Relaxed structures: Ca2Rh3Ni

A uniaxial stress strained Ca2Rh3Ni along [1-100]. Positive strain is tensile. Indices refer to the conventional cell of the ordered crystal (R-3m). On the cubic axes of the simpler crystal in which Ni and Rh aren't told apart, [1-100] is of the type <211>. The atoms and the rest of the lattice relaxed, so that the only stress is the imposed one.

Ca2Rh3Ni (R-3m), relaxed in r2SCAN+rVV10:
{"group": "R-3m", "cell": {"a": 5.288, "c": 12.415}, "sites": [["Ca", "6c", 0, 0, 0.3747], ["Ni", "3a", 0, 0, 0], ["Rh", "9d", 0, 0.5, 0.5]]}

Ca2Rh3Ni (R-3m), relaxed in HSE06:
{"group": "R-3m", "cell": {"a": 5.302, "c": 12.488}, "sites": [["Ca", "6c", 0, 0, 0.3745], ["Ni", "3a", 0, 0, 0], ["Rh", "9d", 0, 0.5, 0.5]]}

Ca2Rh3Ni (R-3m), -2% uniaxial strain along [1-100], relaxed in r2SCAN:
{"group": "C2/m", "cell": {"a": 8.862, "b": 5.353, "c": 5.156, "beta": 124.56}, "sites": [["Ca", "4i", 0.1259, 0.5, 0.3763], ["Ni", "2a", 0, 0, 0], ["Rh", "2c", 0, 0, 0.5], ["Rh", "4e", 0.25, 0.25, 0]]}

Ca2Rh3Ni (R-3m), -2% uniaxial strain along [1-100], relaxed in PBEsol:
{"group": "C2/m", "cell": {"a": 8.828, "b": 5.31, "c": 5.13, "beta": 124.8}, "sites": [["Ca", "4i", 0.1257, 0.5, 0.3763], ["Ni", "2a", 0, 0, 0], ["Rh", "2c", 0, 0, 0.5], ["Rh", "4e", 0.25, 0.25, 0]]}

Ca2Rh3Ni (R-3m), -2% uniaxial strain along [1-100], relaxed in r2SCAN+rVV10:
{"group": "C2/m", "cell": {"a": 8.826, "b": 5.333, "c": 5.135, "beta": 124.54}, "sites": [["Ca", "4i", 0.1258, 0.5, 0.3762], ["Ni", "2a", 0, 0, 0], ["Rh", "2c", 0, 0, 0.5], ["Rh", "4e", 0.25, 0.25, 0]]}

Ca2Rh3Ni (R-3m), -2% uniaxial strain along [1-100], relaxed in HSE06:
{"group": "C2/m", "cell": {"a": 8.869, "b": 5.352, "c": 5.155, "beta": 124.64}, "sites": [["Ca", "4i", 0.1259, 0.5, 0.3762], ["Ni", "2a", 0, 0, 0], ["Rh", "2c", 0, 0, 0.5], ["Rh", "4e", 0.25, 0.25, 0]]}

Ca2Rh3Ni (R-3m), -1% uniaxial strain along [1-100], relaxed in r2SCAN:
{"group": "C2/m", "cell": {"a": 8.859, "b": 5.331, "c": 5.159, "beta": 123.94}, "sites": [["Ca", "4i", 0.1256, 0.5, 0.3755], ["Ni", "2a", 0, 0, 0], ["Rh", "2c", 0, 0, 0.5], ["Rh", "4e", 0.25, 0.25, 0]]}

Ca2Rh3Ni (R-3m), -1% uniaxial strain along [1-100], relaxed in PBEsol:
{"group": "C2/m", "cell": {"a": 8.826, "b": 5.286, "c": 5.134, "beta": 124.2}, "sites": [["Ca", "4i", 0.1254, 0.5, 0.3756], ["Ni", "2a", 0, 0, 0], ["Rh", "2c", 0, 0, 0.5], ["Rh", "4e", 0.25, 0.25, 0]]}

Ca2Rh3Ni (R-3m), -1% uniaxial strain along [1-100], relaxed in r2SCAN+rVV10:
{"group": "C2/m", "cell": {"a": 8.823, "b": 5.311, "c": 5.138, "beta": 123.93}, "sites": [["Ca", "4i", 0.1256, 0.5, 0.3755], ["Ni", "2a", 0, 0, 0], ["Rh", "2c", 0, 0, 0.5], ["Rh", "4e", 0.25, 0.25, 0]]}

Ca2Rh3Ni (R-3m), -1% uniaxial strain along [1-100], relaxed in HSE06:
{"group": "C2/m", "cell": {"a": 8.869, "b": 5.327, "c": 5.161, "beta": 124.06}, "sites": [["Ca", "4i", 0.1257, 0.5, 0.3754], ["Ni", "2a", 0, 0, 0], ["Rh", "2c", 0, 0, 0.5], ["Rh", "4e", 0.25, 0.25, 0]]}

Ca2Rh3Ni (R-3m), +1% uniaxial strain along [1-100], relaxed in r2SCAN:
{"group": "C2/m", "cell": {"a": 8.858, "b": 5.286, "c": 5.169, "beta": 122.76}, "sites": [["Ca", "4i", 0.1251, 0.5, 0.3737], ["Ni", "2a", 0, 0, 0], ["Rh", "2c", 0, 0, 0.5], ["Rh", "4e", 0.25, 0.25, 0]]}

Ca2Rh3Ni (R-3m), +1% uniaxial strain along [1-100], relaxed in PBEsol:
{"group": "C2/m", "cell": {"a": 8.828, "b": 5.241, "c": 5.143, "beta": 123.02}, "sites": [["Ca", "4i", 0.1249, 0.5, 0.374], ["Ni", "2a", 0, 0, 0], ["Rh", "2c", 0, 0, 0.5], ["Rh", "4e", 0.25, 0.25, 0]]}

Ca2Rh3Ni (R-3m), +1% uniaxial strain along [1-100], relaxed in r2SCAN+rVV10:
{"group": "C2/m", "cell": {"a": 8.822, "b": 5.266, "c": 5.148, "beta": 122.75}, "sites": [["Ca", "4i", 0.1251, 0.5, 0.3738], ["Ni", "2a", 0, 0, 0], ["Rh", "2c", 0, 0, 0.5], ["Rh", "4e", 0.25, 0.25, 0]]}

Ca2Rh3Ni (R-3m), +1% uniaxial strain along [1-100], relaxed in HSE06:
{"group": "C2/m", "cell": {"a": 8.873, "b": 5.278, "c": 5.175, "beta": 122.92}, "sites": [["Ca", "4i", 0.1252, 0.5, 0.3737], ["Ni", "2a", 0, 0, 0], ["Rh", "2c", 0, 0, 0.5], ["Rh", "4e", 0.25, 0.25, 0]]}

Ca2Rh3Ni (R-3m), +2% uniaxial strain along [1-100], relaxed in r2SCAN:
{"group": "C2/m", "cell": {"a": 8.86, "b": 5.264, "c": 5.176, "beta": 122.18}, "sites": [["Ca", "4i", 0.1248, 0.5, 0.3728], ["Ni", "2a", 0, 0, 0], ["Rh", "2c", 0, 0, 0.5], ["Rh", "4e", 0.25, 0.25, 0]]}

Ca2Rh3Ni (R-3m), +2% uniaxial strain along [1-100], relaxed in PBEsol:
{"group": "C2/m", "cell": {"a": 8.83, "b": 5.219, "c": 5.15, "beta": 122.45}, "sites": [["Ca", "4i", 0.1246, 0.5, 0.3731], ["Ni", "2a", 0, 0, 0], ["Rh", "2c", 0, 0, 0.5], ["Rh", "4e", 0.25, 0.25, 0]]}

Ca2Rh3Ni (R-3m), +2% uniaxial strain along [1-100], relaxed in r2SCAN+rVV10:
{"group": "C2/m", "cell": {"a": 8.824, "b": 5.244, "c": 5.155, "beta": 122.17}, "sites": [["Ca", "4i", 0.1248, 0.5, 0.3729], ["Ni", "2a", 0, 0, 0], ["Rh", "2c", 0, 0, 0.5], ["Rh", "4e", 0.25, 0.25, 0]]}

Ca2Rh3Ni (R-3m), +2% uniaxial strain along [1-100], relaxed in HSE06:
{"group": "C2/m", "cell": {"a": 8.876, "b": 5.255, "c": 5.183, "beta": 122.36}, "sites": [["Ca", "4i", 0.1249, 0.5, 0.3728], ["Ni", "2a", 0, 0, 0], ["Rh", "2c", 0, 0, 0.5], ["Rh", "4e", 0.25, 0.25, 0]]}

Ca2Rh3Ni (R-3m), +2% uniaxial strain along [1-100], other dimensions held, relaxed in r2SCAN:
{"group": "C2/m", "cell": {"a": 8.879, "b": 5.308, "c": 5.2, "beta": 122.43}, "sites": [["Ca", "4i", 0.125, 0.5, 0.373], ["Ni", "2a", 0, 0, 0], ["Rh", "2c", 0, 0, 0.5], ["Rh", "4e", 0.25, 0.25, 0]]}

Ca2Rh3Ni (R-3m), +2% uniaxial strain along [1-100], other dimensions held, relaxed in PBEsol:
{"group": "C2/m", "cell": {"a": 8.847, "b": 5.263, "c": 5.174, "beta": 122.69}, "sites": [["Ca", "4i", 0.1248, 0.5, 0.3734], ["Ni", "2a", 0, 0, 0], ["Rh", "2c", 0, 0, 0.5], ["Rh", "4e", 0.25, 0.25, 0]]}

Ca2Rh3Ni (R-3m), +2% uniaxial strain along [1-100], other dimensions held, relaxed in r2SCAN+rVV10:
{"group": "C2/m", "cell": {"a": 8.843, "b": 5.288, "c": 5.179, "beta": 122.42}, "sites": [["Ca", "4i", 0.125, 0.5, 0.3731], ["Ni", "2a", 0, 0, 0], ["Rh", "2c", 0, 0, 0.5], ["Rh", "4e", 0.25, 0.25, 0]]}

Ca2Rh3Ni (R-3m), +2% uniaxial strain along [1-100], other dimensions held, relaxed in HSE06:
{"group": "C2/m", "cell": {"a": 8.892, "b": 5.302, "c": 5.204, "beta": 122.57}, "sites": [["Ca", "4i", 0.1252, 0.5, 0.373], ["Ni", "2a", 0, 0, 0], ["Rh", "2c", 0, 0, 0.5], ["Rh", "4e", 0.25, 0.25, 0]]}
